Relaxed structures from a DFT study of interstitial Si in C (Fd-3m)

They can include metastable forms and reference structures, such as a clean host or a free molecule. Learned potentials proposed many of the starting structures, and made any amorphous part.

A periodic cell (C128Si, charge +4), relaxed in HSE06:
129
Lattice="7.1195 -7.1195 0 7.1195 0 7.1195 0 -7.1195 7.1195" pbc="T T T"
C 6.532 -5.791 1.328
C 4.869 -4.004 1.331
C 3.114 -2.248 1.333
C 1.327 -0.586 1.338
C 7.534 -8.497 2.239
C 5.738 -6.7 2.237
C 3.985 -4.902 2.218
C 2.214 -3.131 2.219
C 6.658 -7.579 3.115
C 4.869 -5.789 3.116
C 3.106 -4.013 3.107
C 1.33 -2.249 3.118
C 4.888 -2.233 3.113
C 8.446 -5.801 3.245
C 6.62 -3.966 3.154
C 3.158 -0.503 3.16
C 7.548 -10.243 3.996
C 5.766 -8.467 4.004
C 9.331 -8.479 4.016
C 3.991 -6.685 3.997
C 7.534 -6.703 4.035
C 2.214 -4.901 3.988
C 5.759 -4.906 4.013
C 3.995 -3.124 3.996
C 6.665 -9.352 4.888
C 4.884 -7.571 4.889
C 8.449 -7.581 4.906
C 3.114 -5.787 4.871
C 6.658 -5.789 4.905
C 10.233 -5.797 4.905
C 1.33 -4.002 4.87
C 4.889 -4.007 4.887
C 8.442 -4.005 4.904
C 3.114 -2.232 4.888
C 6.664 -2.232 4.888
C 4.888 -0.456 4.889
C 7.534 -12 5.741
C 2.23 -6.697 5.743
C 5.766 -10.236 5.773
C 9.332 -10.223 5.76
C 3.996 -8.466 5.774
C 7.548 -8.46 5.78
C 11.115 -8.459 5.78
C 5.775 -6.685 5.78
C 9.334 -6.682 5.788
C 4.012 -4.904 5.76
C 7.554 -4.903 5.787
C 5.778 -3.123 5.78
C 1.327 -5.782 6.532
C 3.158 -3.961 6.617
C 6.621 -0.498 6.622
C 6.658 -11.125 6.661
C 4.884 -9.351 6.669
C 8.45 -9.334 6.659
C 3.108 -7.575 6.665
C 6.667 -7.569 6.671
C 10.226 -7.571 6.669
C 4.902 -5.787 6.661
C 8.446 -5.792 6.673
C 11.989 -5.795 6.66
C 6.668 -4.012 6.669
C 10.222 -4.014 6.671
C 4.889 -2.231 6.664
C 8.442 -2.247 6.662
C 7.46 -13.884 7.474
C 5.738 -12.002 7.539
C 9.423 -11.921 7.455
C 7.534 -10.205 7.537
C 2.231 -8.496 7.543
C 4.029 -6.699 7.541
C 3.991 -10.243 7.555
C 11.131 -10.224 7.56
C 5.775 -8.46 7.554
C 9.334 -8.452 7.557
C 12.88 -8.475 7.562
C 7.555 -6.681 7.559
C 11.105 -6.681 7.558
C 5.784 -4.902 7.558
C 9.332 -4.903 7.56
C 7.554 -3.13 7.559
Si 8.456 -12.911 8.449
C 8.446 -10.997 8.438
C 10.233 -9.335 8.443
C 8.446 -7.567 8.447
C 11.989 -7.58 8.445
C 3.242 -5.792 8.448
C 6.671 -5.792 8.448
C 10.22 -5.792 8.448
C 4.902 -4.004 8.444
C 8.445 -4.017 8.448
C 6.658 -2.248 8.445
C 6.658 -9.335 8.45
C 4.902 -7.579 8.452
C 5.759 -10.227 9.334
C 12.894 -10.243 9.342
C 4.012 -8.479 9.336
C 7.554 -8.453 9.337
C 11.111 -8.46 9.342
C 5.784 -6.682 9.338
C 9.332 -6.68 9.336
C 7.555 -4.903 9.336
C 9.423 -13.902 9.44
C 11.148 -12.004 9.355
C 7.459 -11.938 9.422
C 9.35 -10.207 9.353
C 10.228 -11.128 10.231
C 12.003 -9.352 10.227
C 8.442 -9.336 10.234
C 6.668 -7.571 10.227
C 10.222 -7.569 10.225
C 4.902 -5.796 10.235
C 8.446 -5.791 10.223
C 6.667 -4.014 10.225
C 11.131 -13.799 11.135
C 12.894 -12.017 11.116
C 7.558 -10.227 11.132
C 11.115 -10.238 11.121
C 5.778 -8.46 11.117
C 9.336 -8.46 11.116
C 7.554 -6.681 11.109
C 9.35 -12.006 11.153
C 12.003 -11.132 12.007
C 10.223 -9.352 12.008
C 8.442 -7.578 11.992
C 6.658 -5.794 11.991
C 12.879 -13.797 12.883
C 11.111 -12.017 12.899
C 9.336 -10.243 12.9
C 7.558 -8.475 12.883

A periodic cell (C128Si, charge +3, net moment 1 μB), relaxed in HSE06:
129
Lattice="7.1195 -7.1195 0 7.1195 0 7.1195 0 -7.1195 7.1195" pbc="T T T"
C 6.504 -5.724 1.287
C 4.852 -3.991 1.319
C 3.114 -2.247 1.332
C 1.356 -0.564 1.358
C 7.546 -8.493 2.236
C 5.747 -6.674 2.225
C 3.982 -4.898 2.214
C 2.215 -3.133 2.218
C 6.673 -7.568 3.106
C 4.871 -5.783 3.112
C 3.105 -4.014 3.109
C 6.597 -3.943 3.133
C 1.336 -2.253 3.12
C 4.888 -2.232 3.115
C 3.209 -0.554 3.173
C 8.62 -5.97 3.307
C 7.55 -10.245 3.996
C 5.769 -8.459 3.99
C 9.348 -8.501 4.029
C 3.99 -6.681 3.994
C 7.569 -6.725 4.036
C 2.213 -4.903 3.992
C 5.766 -4.902 4
C 3.998 -3.131 4.002
C 6.664 -9.345 4.877
C 4.886 -7.567 4.88
C 8.455 -7.602 4.917
C 3.109 -5.789 4.879
C 6.676 -5.79 4.884
C 10.256 -5.802 4.916
C 1.328 -4.008 4.877
C 4.889 -4.014 4.893
C 8.444 -4.024 4.883
C 3.119 -2.251 4.902
C 6.67 -2.234 4.893
C 4.907 -0.464 4.903
C 7.535 -12.002 5.749
C 5.759 -10.228 5.754
C 9.33 -10.238 5.774
C 3.994 -8.462 5.766
C 7.551 -8.461 5.776
C 11.121 -8.468 5.788
C 2.225 -6.691 5.757
C 5.779 -6.681 5.769
C 9.342 -6.69 5.791
C 4.002 -4.907 5.772
C 7.558 -4.906 5.777
C 5.78 -3.126 5.782
C 6.642 -11.109 6.636
C 8.443 -9.327 6.648
C 1.323 -5.783 6.589
C 11.981 -5.789 6.647
C 3.133 -3.988 6.649
C 4.878 -9.345 6.659
C 3.109 -7.575 6.662
C 6.667 -7.565 6.662
C 10.229 -7.575 6.673
C 4.9 -5.79 6.661
C 8.448 -5.795 6.668
C 6.671 -4.016 6.666
C 10.219 -4.014 6.661
C 4.892 -2.236 6.671
C 8.445 -2.245 6.661
C 6.645 -0.476 6.652
C 7.515 -13.814 7.494
C 5.703 -11.987 7.498
C 9.353 -11.975 7.487
C 3.981 -10.237 7.546
C 7.52 -10.171 7.497
C 2.232 -8.488 7.544
C 5.769 -8.449 7.545
C 4.021 -6.7 7.543
C 11.122 -10.236 7.566
C 9.332 -8.454 7.556
C 12.89 -8.468 7.567
C 7.556 -6.68 7.554
C 11.107 -6.68 7.556
C 5.783 -4.904 7.556
C 9.332 -4.904 7.554
C 7.557 -3.13 7.557
C 8.382 -10.974 8.402
C 6.645 -9.318 8.438
C 10.225 -9.343 8.444
C 8.444 -7.566 8.445
C 11.996 -7.571 8.445
C 6.671 -5.793 8.446
C 10.22 -5.791 8.445
C 4.899 -4.011 8.445
C 8.447 -4.018 8.446
C 6.665 -2.245 8.447
C 4.9 -7.579 8.45
C 3.216 -5.82 8.469
Si 8.405 -12.868 8.721
C 7.263 -11.736 9.186
C 5.732 -10.199 9.335
C 9.325 -10.216 9.343
C 12.895 -10.244 9.339
C 4.031 -8.498 9.343
C 7.55 -8.45 9.333
C 11.109 -8.458 9.338
C 5.785 -6.683 9.337
C 9.332 -6.68 9.334
C 7.556 -4.904 9.335
C 11.144 -12.015 9.353
C 9.501 -13.974 9.474
C 10.221 -11.141 10.224
C 12.003 -9.35 10.22
C 8.438 -9.338 10.231
C 6.67 -7.57 10.228
C 10.221 -7.568 10.224
C 4.906 -5.802 10.238
C 8.446 -5.792 10.224
C 6.668 -4.015 10.224
C 11.154 -13.817 11.148
C 12.896 -12.018 11.115
C 7.555 -10.234 11.12
C 11.11 -10.239 11.108
C 5.785 -8.464 11.121
C 9.333 -8.459 11.114
C 7.555 -6.68 11.112
C 9.377 -12.041 11.156
C 11.998 -11.13 11.996
C 10.22 -9.353 12
C 8.444 -7.574 11.999
C 6.662 -5.793 11.997
C 12.892 -13.797 12.895
C 11.113 -12.021 12.895
C 9.332 -10.248 12.888
C 7.56 -8.467 12.894

A periodic cell (C128Si), relaxed in HSE06:
129
Lattice="7.1195 -7.1195 0 7.1195 0 7.1195 0 -7.1195 7.1195" pbc="T T T"
C 6.671 -5.817 1.327
C 4.892 -4.038 1.323
C 3.112 -2.253 1.328
C 1.333 -0.473 1.33
C 7.544 -8.487 2.206
C 5.774 -6.71 2.213
C 3.992 -4.938 2.205
C 2.22 -3.142 2.216
C 6.661 -7.593 3.105
C 4.892 -5.823 3.102
C 8.449 -5.812 3.108
C 3.126 -4.08 3.065
C 6.678 -4.04 3.104
C 4.925 -2.272 3.07
C 1.302 -2.239 3.083
C 3.102 -0.45 3.085
C 9.233 -8.376 3.892
C 4.108 -3.293 3.851
C 7.55 -10.262 4.003
C 5.774 -8.483 3.999
C 4 -6.706 3.999
C 7.533 -6.688 4
C 2.22 -4.931 4.002
C 5.796 -4.95 3.997
C 5.038 -0.44 4.843
C 6.665 -9.372 4.892
C 4.889 -7.594 4.89
C 8.406 -7.555 4.881
C 3.111 -5.82 4.889
C 6.666 -5.814 4.887
C 10.223 -5.805 4.906
C 1.297 -4.072 4.906
C 4.926 -4.079 4.87
C 8.454 -4.033 4.889
Si 3.118 -2.315 4.85
C 6.705 -2.266 4.878
C 4.475 -1.501 5.636
C 7.542 -12.061 5.778
C 5.774 -10.263 5.781
C 4 -8.483 5.78
C 7.549 -8.481 5.784
C 2.221 -6.706 5.782
C 5.774 -6.704 5.781
C 9.24 -6.604 5.798
C 3.999 -4.936 5.776
C 7.546 -4.911 5.782
C 5.844 -3.196 5.778
C 9.221 -10.391 5.888
C 10.392 -8.255 6.066
C 6.661 -11.158 6.671
C 4.888 -9.373 6.67
C 8.404 -9.389 6.707
C 3.112 -7.595 6.67
C 6.66 -7.59 6.674
C 1.331 -5.819 6.673
C 4.887 -5.816 6.67
C 8.398 -5.758 6.68
C 12.005 -5.808 6.668
C 3.097 -4.069 6.695
C 6.691 -4.049 6.667
C 10.227 -4.025 6.673
C 5.036 -2.319 6.688
C 8.457 -2.253 6.671
C 6.689 -0.47 6.673
C 10.024 -7.336 6.893
C 11.122 -10.258 7.548
C 7.567 -13.825 7.561
C 9.344 -12.062 7.579
C 5.776 -12.045 7.556
C 4 -10.262 7.559
C 7.532 -10.265 7.577
C 2.222 -8.482 7.56
C 5.773 -8.483 7.561
C 9.246 -8.467 7.649
C 12.93 -8.49 7.574
C 3.998 -6.704 7.561
C 7.531 -6.688 7.573
C 11.105 -6.638 7.613
C 5.775 -4.922 7.559
C 9.326 -4.9 7.57
C 7.563 -3.142 7.561
C 6.666 -9.376 8.45
C 12 -7.596 8.445
C 4.888 -4.029 8.45
C 8.449 -11.156 8.452
C 10.224 -9.358 8.452
C 4.888 -7.593 8.45
C 8.403 -7.58 8.5
C 3.111 -5.814 8.453
C 6.655 -5.805 8.459
C 10.227 -5.784 8.476
C 8.447 -4.021 8.456
C 6.676 -2.249 8.454
C 9.345 -13.807 9.327
C 7.561 -12.045 9.338
C 11.119 -12.041 9.342
C 5.797 -10.264 9.317
C 9.34 -10.263 9.339
C 12.896 -10.26 9.341
C 4 -8.487 9.333
C 11.113 -8.479 9.341
C 5.775 -6.703 9.344
C 7.554 -4.917 9.346
C 7.548 -8.481 9.35
C 9.328 -6.693 9.359
C 10.231 -11.152 10.229
C 8.455 -9.373 10.228
C 12.006 -9.37 10.229
C 6.69 -7.595 10.217
C 10.227 -7.59 10.234
C 4.888 -5.812 10.237
C 8.448 -5.808 10.241
C 6.665 -4.03 10.233
C 11.125 -13.831 11.132
C 9.339 -12.041 11.118
C 12.896 -12.039 11.124
C 7.575 -10.27 11.112
C 11.117 -10.261 11.119
C 5.841 -8.483 11.075
C 9.341 -8.484 11.12
C 7.564 -6.702 11.122
C 12.006 -11.15 12.011
C 10.231 -9.372 12.01
C 8.457 -7.593 12.01
C 6.678 -5.806 12.015
C 12.935 -13.798 12.898
C 11.114 -12.037 12.903
C 9.341 -10.261 12.899
C 7.573 -8.485 12.897

A periodic cell (C128Si, charge +2), relaxed in DD-RSH-CAM:
129
Lattice="7.1195 -7.1195 0 7.1195 0 7.1195 0 -7.1195 7.1195" pbc="T T T"
C 6.708 -5.781 1.332
C 1.296 -0.405 1.336
C 4.272 -4.198 1.536
C 2.963 -2.087 1.481
C 7.529 -8.429 2.221
C 5.753 -6.65 2.211
C 2.138 -3.088 2.27
C 3.761 -5.058 2.393
C 6.651 -7.537 3.105
C 4.849 -5.804 3.144
C 8.453 -5.769 3.109
C 6.709 -3.991 3.122
C 1.282 -2.202 3.131
C 4.881 -2.203 3.103
C 3.105 -0.408 3.129
C 2.994 -3.988 3.194
C 7.543 -10.215 3.999
C 5.769 -8.433 3.991
C 9.324 -8.432 4
C 3.977 -6.683 4.023
C 7.547 -6.653 3.993
C 2.165 -4.893 4.042
C 5.753 -4.871 3.99
C 3.981 -3.111 4.001
C 6.685 -9.32 4.862
C 4.884 -7.545 4.886
C 8.443 -7.543 4.884
C 3.092 -5.779 4.908
C 6.652 -5.765 4.878
C 10.223 -5.788 4.868
C 1.319 -3.987 4.894
C 4.875 -3.989 4.888
C 8.416 -3.996 4.865
C 3.103 -2.202 4.884
C 6.657 -2.211 4.89
C 4.879 -0.427 4.889
C 5.831 -10.212 5.73
C 7.585 -12.001 5.754
C 9.342 -10.215 5.773
C 4.003 -8.426 5.765
C 7.563 -8.429 5.77
C 11.111 -8.437 5.777
C 2.211 -6.67 5.789
C 5.769 -6.651 5.774
C 9.324 -6.66 5.774
C 3.988 -4.882 5.781
C 7.529 -4.88 5.769
C 5.762 -3.097 5.777
C 10.079 -4.142 6.545
C 6.756 -11.095 6.596
C 5.059 -9.243 6.584
C 8.472 -9.314 6.655
C 3.104 -7.549 6.683
C 6.685 -7.522 6.661
C 10.223 -7.545 6.662
C 1.336 -5.771 6.668
C 4.881 -5.767 6.667
C 8.4 -5.791 6.661
C 11.998 -5.76 6.665
C 3.108 -3.988 6.666
C 6.647 -3.99 6.665
C 4.878 -2.206 6.668
C 8.418 -2.213 6.673
C 6.657 -0.429 6.672
Si 3.835 -10.104 7.442
C 5.937 -12.01 7.456
C 7.606 -10.197 7.538
C 9.255 -4.93 7.549
C 7.555 -13.778 7.555
C 9.343 -11.998 7.557
C 11.11 -10.217 7.556
C 2.159 -8.401 7.577
C 5.832 -8.39 7.553
C 9.342 -8.432 7.556
C 12.882 -8.436 7.558
C 3.994 -6.655 7.561
C 7.542 -6.659 7.556
C 11.099 -6.66 7.571
C 5.762 -4.878 7.558
C 7.528 -3.1 7.56
C 5.47 -11.055 8.404
C 8.468 -11.101 8.443
C 6.759 -9.254 8.437
C 10.228 -9.325 8.447
C 8.438 -7.554 8.447
C 4.887 -7.539 8.447
C 11.994 -7.548 8.448
C 3.107 -5.767 8.449
C 6.652 -5.769 8.446
C 4.879 -3.987 8.447
C 10.111 -5.855 8.45
C 8.408 -3.992 8.453
C 6.648 -2.205 8.45
C 9.332 -13.772 9.34
C 7.585 -11.999 9.339
C 11.112 -11.997 9.338
C 9.344 -10.215 9.338
C 12.883 -10.218 9.338
C 7.586 -8.412 9.342
C 11.107 -8.44 9.342
C 5.768 -6.655 9.34
C 7.53 -4.884 9.344
C 5.939 -10.11 9.354
C 3.981 -8.401 9.37
C 9.281 -6.702 9.352
C 10.227 -11.108 10.227
C 8.455 -9.327 10.231
C 12 -9.327 10.226
C 10.21 -7.566 10.239
C 6.661 -7.547 10.229
C 4.881 -5.768 10.228
C 8.413 -5.781 10.241
C 6.653 -3.987 10.229
C 11.109 -13.776 11.118
C 9.332 -12 11.111
C 12.888 -11.999 11.115
C 7.555 -10.214 11.12
C 11.113 -10.22 11.116
C 5.771 -8.438 11.122
C 9.33 -8.448 11.129
C 7.536 -6.666 11.126
C 12.006 -11.107 11.999
C 10.222 -9.342 12.008
C 8.438 -7.555 12.015
C 6.662 -5.767 12.007
C 12.89 -13.779 12.899
C 11.1 -12.029 12.861
C 9.278 -10.237 12.861
C 7.541 -8.439 12.9

A periodic cell (C128Si, charge +1, net moment 1 μB), relaxed in DD-RSH-CAM:
129
Lattice="7.1195 -7.1195 0 7.1195 0 7.1195 0 -7.1195 7.1195" pbc="T T T"
C 6.714 -5.792 1.323
C 1.297 -0.407 1.331
C 2.955 -2.075 1.459
C 4.29 -4.096 1.703
C 7.529 -8.43 2.22
C 5.755 -6.654 2.209
C 2.137 -3.091 2.265
C 3.733 -5.09 2.373
C 6.65 -7.539 3.104
C 4.837 -5.812 3.131
C 8.453 -5.765 3.107
C 6.707 -3.977 3.107
C 1.283 -2.205 3.129
C 4.887 -2.21 3.084
C 3.106 -0.408 3.126
C 2.984 -4.023 3.196
C 7.539 -10.215 3.999
C 5.768 -8.434 3.991
C 9.325 -8.434 3.998
C 3.977 -6.685 4.021
C 7.547 -6.651 3.99
C 5.747 -4.867 3.972
C 3.978 -3.12 3.99
C 2.149 -4.896 4.051
C 6.68 -9.323 4.866
C 4.878 -7.545 4.884
C 8.443 -7.543 4.882
C 3.087 -5.78 4.905
C 6.649 -5.76 4.868
C 10.228 -5.783 4.874
C 1.311 -3.99 4.898
C 4.873 -3.99 4.879
C 8.423 -3.989 4.87
C 3.105 -2.207 4.879
C 6.656 -2.212 4.883
C 4.881 -0.429 4.886
C 5.824 -10.212 5.74
C 7.579 -12 5.758
C 9.34 -10.217 5.77
C 4.004 -8.424 5.766
C 7.562 -8.429 5.768
C 11.11 -8.438 5.772
C 2.21 -6.669 5.788
C 9.326 -6.659 5.773
C 5.767 -6.647 5.767
C 3.987 -4.882 5.776
C 7.53 -4.878 5.765
C 5.762 -3.1 5.77
C 6.75 -11.104 6.609
C 5.037 -9.238 6.582
C 10.103 -4.118 6.57
C 8.472 -9.315 6.652
C 3.1 -7.548 6.681
C 6.683 -7.518 6.657
C 10.225 -7.546 6.662
C 1.333 -5.773 6.668
C 4.88 -5.765 6.664
C 8.406 -5.786 6.661
C 12.008 -5.758 6.679
C 3.109 -3.987 6.663
C 6.649 -3.989 6.661
C 4.879 -2.209 6.662
C 8.42 -2.211 6.673
C 6.657 -0.431 6.67
C 5.944 -12.032 7.48
C 7.608 -10.196 7.537
Si 3.89 -10.131 7.51
C 5.83 -8.386 7.545
C 7.559 -13.787 7.56
C 9.343 -11.998 7.553
C 11.112 -10.217 7.554
C 2.155 -8.397 7.579
C 9.342 -8.433 7.554
C 12.881 -8.439 7.556
C 3.992 -6.654 7.558
C 7.543 -6.655 7.551
C 11.099 -6.661 7.572
C 5.763 -4.877 7.555
C 9.265 -4.927 7.551
C 7.53 -3.101 7.558
C 5.453 -11.059 8.382
C 8.469 -11.103 8.441
C 10.228 -9.328 8.445
C 6.769 -9.245 8.432
C 8.437 -7.552 8.446
C 4.886 -7.536 8.444
C 11.994 -7.549 8.447
C 3.107 -5.765 8.448
C 6.652 -5.768 8.445
C 4.879 -3.988 8.446
C 6.648 -2.206 8.448
C 10.114 -5.859 8.46
C 8.41 -3.993 8.451
C 9.331 -13.771 9.339
C 7.583 -11.999 9.335
C 11.112 -11.997 9.338
C 9.343 -10.215 9.338
C 12.882 -10.217 9.338
C 5.962 -10.098 9.319
C 7.59 -8.406 9.335
C 11.107 -8.442 9.34
C 5.768 -6.655 9.338
C 9.276 -6.708 9.345
C 7.529 -4.883 9.342
C 3.977 -8.4 9.364
C 10.227 -11.108 10.227
C 8.455 -9.325 10.229
C 11.998 -9.328 10.227
C 10.208 -7.568 10.236
C 6.662 -7.547 10.226
C 4.881 -5.767 10.228
C 8.409 -5.784 10.24
C 6.651 -3.988 10.229
C 11.108 -13.776 11.119
C 9.334 -11.998 11.114
C 12.887 -12 11.118
C 7.558 -10.216 11.117
C 11.113 -10.221 11.119
C 5.767 -8.44 11.112
C 9.33 -8.448 11.128
C 7.534 -6.667 11.126
C 12.006 -11.107 12.004
C 10.223 -9.34 12.011
C 8.436 -7.557 12.015
C 6.66 -5.77 12.011
C 12.887 -13.78 12.902
C 11.103 -12.026 12.874
C 9.289 -10.237 12.872
C 7.539 -8.443 12.898

A periodic cell (C128Si, net moment 2 μB), relaxed in DD-RSH-CAM:
129
Lattice="7.1195 -7.1195 0 7.1195 0 7.1195 0 -7.1195 7.1195" pbc="T T T"
C 6.668 -5.819 1.325
C 4.888 -4.042 1.324
C 3.114 -2.252 1.33
C 1.335 -0.471 1.328
C 7.538 -8.484 2.201
C 5.769 -6.711 2.209
C 3.989 -4.93 2.215
C 2.219 -3.133 2.221
C 6.655 -7.593 3.103
C 4.889 -5.821 3.103
C 8.447 -5.813 3.11
C 3.126 -4.056 3.089
C 6.682 -4.041 3.103
C 4.94 -2.265 3.071
C 1.286 -2.233 3.074
C 3.099 -0.453 3.086
C 9.207 -8.37 3.88
C 4.129 -3.249 3.895
C 7.542 -10.26 4.005
C 5.766 -8.481 3.998
C 3.997 -6.704 3.999
C 7.527 -6.687 4
C 2.218 -4.924 4.011
C 5.796 -4.948 3.995
Si 3.053 -2.297 4.847
C 5.071 -0.463 4.812
C 6.653 -9.372 4.891
C 4.884 -7.591 4.891
C 8.392 -7.55 4.886
C 3.114 -5.814 4.892
C 6.663 -5.812 4.887
C 10.222 -5.82 4.915
C 1.285 -4.071 4.912
C 4.941 -4.074 4.878
C 8.46 -4.04 4.889
C 6.723 -2.272 4.872
C 4.543 -1.46 5.685
C 7.537 -12.063 5.779
C 5.766 -10.265 5.782
C 3.996 -8.483 5.779
C 7.534 -8.481 5.783
C 2.224 -6.704 5.78
C 5.771 -6.701 5.781
C 9.232 -6.609 5.818
C 4.002 -4.927 5.777
C 7.548 -4.913 5.785
C 5.87 -3.207 5.779
C 9.206 -10.384 5.893
C 10.471 -8.257 6.027
C 6.655 -11.161 6.67
C 4.884 -9.372 6.672
C 8.392 -9.379 6.714
C 3.113 -7.592 6.672
C 6.654 -7.589 6.675
C 1.334 -5.817 6.673
C 4.886 -5.813 6.67
C 8.391 -5.757 6.682
C 11.994 -5.825 6.662
C 3.098 -4.059 6.692
C 6.702 -4.055 6.669
C 10.227 -4.033 6.675
C 5.075 -2.333 6.681
C 8.462 -2.255 6.671
C 6.7 -0.472 6.671
C 9.98 -7.385 6.877
C 11.127 -10.248 7.536
C 7.569 -13.824 7.56
C 5.769 -12.054 7.553
C 9.344 -12.056 7.577
C 3.997 -10.265 7.559
C 7.526 -10.264 7.577
C 2.224 -8.483 7.56
C 5.771 -8.483 7.561
C 12.945 -8.493 7.573
C 3.999 -6.702 7.562
C 7.524 -6.687 7.577
C 11.077 -6.664 7.599
C 5.776 -4.921 7.561
C 9.322 -4.904 7.573
C 7.569 -3.143 7.564
C 9.231 -8.444 7.656
C 10.222 -9.348 8.443
C 11.993 -7.602 8.438
C 4.886 -4.027 8.447
C 8.447 -11.153 8.451
C 6.663 -9.377 8.452
C 4.887 -7.594 8.45
C 8.389 -7.581 8.507
C 3.108 -5.812 8.45
C 6.653 -5.803 8.461
C 10.222 -5.788 8.475
C 8.45 -4.021 8.461
C 6.679 -2.249 8.454
C 9.345 -13.806 9.327
C 7.561 -12.047 9.336
C 11.117 -12.043 9.34
C 5.796 -10.269 9.316
C 9.344 -10.262 9.334
C 12.894 -10.26 9.338
C 4.002 -8.486 9.336
C 11.111 -8.481 9.339
C 5.775 -6.704 9.343
C 7.553 -4.915 9.349
C 7.547 -8.479 9.351
C 9.322 -6.691 9.36
C 10.231 -11.155 10.228
C 8.46 -9.374 10.225
C 12.004 -9.373 10.227
C 6.701 -7.594 10.21
C 10.226 -7.588 10.231
C 4.886 -5.816 10.238
C 8.45 -5.803 10.242
C 6.661 -4.029 10.235
C 11.126 -13.846 11.135
C 9.344 -12.05 11.12
C 12.894 -12.044 11.124
C 7.586 -10.274 11.109
C 11.115 -10.264 11.119
C 5.869 -8.484 11.057
C 9.345 -8.484 11.118
C 7.568 -6.699 11.121
C 12.004 -11.155 12.01
C 10.231 -9.374 12.009
C 8.462 -7.593 12.008
C 6.678 -5.81 12.015
C 12.943 -13.811 12.89
C 11.112 -12.045 12.902
C 9.344 -10.266 12.9
C 7.582 -8.488 12.895

A periodic cell (C128Si, charge -1, net moment 1 μB), relaxed in DD-RSH-CAM:
129
Lattice="7.1195 -7.1195 0 7.1195 0 7.1195 0 -7.1195 7.1195" pbc="T T T"
C 6.67 -5.817 1.326
C 4.89 -4.041 1.323
C 3.112 -2.255 1.33
C 1.335 -0.472 1.328
C 7.542 -8.487 2.203
C 5.774 -6.71 2.213
C 3.986 -4.936 2.208
C 2.216 -3.141 2.217
C 6.66 -7.595 3.106
C 4.89 -5.823 3.101
C 8.451 -5.812 3.112
C 3.124 -4.073 3.072
C 6.68 -4.04 3.105
C 4.926 -2.274 3.073
C 1.295 -2.236 3.076
C 3.098 -0.458 3.089
C 9.223 -8.388 3.88
C 4.098 -3.28 3.866
C 7.547 -10.263 4.001
C 5.772 -8.485 3.999
C 3.997 -6.705 3.999
C 7.535 -6.691 4.002
C 2.215 -4.928 4.004
C 5.794 -4.948 3.997
C 5.062 -0.462 4.837
C 6.664 -9.372 4.892
C 4.887 -7.594 4.889
C 8.409 -7.559 4.886
C 3.112 -5.815 4.89
C 6.666 -5.814 4.886
C 10.223 -5.819 4.918
C 1.292 -4.071 4.909
C 4.928 -4.072 4.869
C 8.457 -4.038 4.89
Si 3.116 -2.276 4.873
C 6.713 -2.269 4.875
C 4.504 -1.497 5.643
C 7.54 -12.062 5.775
C 5.772 -10.264 5.781
C 3.998 -8.483 5.781
C 7.548 -8.481 5.784
C 2.222 -6.704 5.779
C 5.771 -6.702 5.78
C 9.242 -6.608 5.827
C 4 -4.929 5.774
C 7.544 -4.912 5.785
C 5.856 -3.196 5.78
C 9.219 -10.389 5.874
C 10.409 -8.255 6.036
C 6.661 -11.159 6.67
C 4.887 -9.374 6.671
C 8.408 -9.38 6.704
C 3.112 -7.592 6.67
C 6.658 -7.589 6.673
C 1.334 -5.816 6.673
C 4.886 -5.812 6.67
C 8.391 -5.754 6.68
C 11.999 -5.82 6.666
C 3.097 -4.057 6.686
C 6.694 -4.051 6.665
C 10.226 -4.031 6.674
C 5.065 -2.308 6.678
C 8.459 -2.254 6.671
C 6.695 -0.47 6.674
C 10.001 -7.362 6.898
C 11.126 -10.239 7.532
C 7.569 -13.824 7.56
C 9.346 -12.054 7.575
C 5.772 -12.049 7.553
C 3.997 -10.265 7.559
C 7.533 -10.261 7.573
C 2.224 -8.484 7.56
C 5.774 -8.483 7.56
C 12.938 -8.491 7.576
C 3.999 -6.703 7.562
C 7.526 -6.687 7.577
C 11.088 -6.653 7.608
C 5.773 -4.918 7.56
C 9.322 -4.904 7.571
C 7.564 -3.142 7.562
C 9.24 -8.436 7.656
C 10.223 -9.345 8.443
C 11.998 -7.596 8.443
C 4.883 -4.022 8.445
C 8.448 -11.153 8.451
C 6.664 -9.378 8.451
C 4.887 -7.595 8.451
C 8.39 -7.583 8.51
C 3.108 -5.812 8.451
C 6.651 -5.805 8.458
C 10.226 -5.788 8.475
C 8.448 -4.021 8.456
C 6.678 -2.245 8.454
C 9.347 -13.808 9.329
C 7.562 -12.046 9.339
C 11.119 -12.043 9.341
C 5.793 -10.267 9.319
C 9.342 -10.259 9.334
C 12.895 -10.259 9.338
C 4 -8.488 9.336
C 11.113 -8.479 9.338
C 5.774 -6.704 9.345
C 7.552 -4.916 9.347
C 7.543 -8.479 9.352
C 9.322 -6.692 9.36
C 10.232 -11.153 10.227
C 8.456 -9.373 10.226
C 12.004 -9.372 10.227
C 6.694 -7.599 10.214
C 10.227 -7.589 10.232
C 4.885 -5.818 10.241
C 8.447 -5.807 10.242
C 6.661 -4.03 10.233
C 11.127 -13.847 11.143
C 9.345 -12.048 11.123
C 12.894 -12.043 11.124
C 7.581 -10.272 11.112
C 11.117 -10.264 11.119
C 5.854 -8.482 11.069
C 9.343 -8.483 11.118
C 7.564 -6.701 11.122
C 12.006 -11.154 12.013
C 10.232 -9.373 12.01
C 8.458 -7.594 12.009
C 6.677 -5.809 12.018
C 12.939 -13.806 12.892
C 11.113 -12.044 12.904
C 9.342 -10.263 12.899
C 7.577 -8.487 12.897
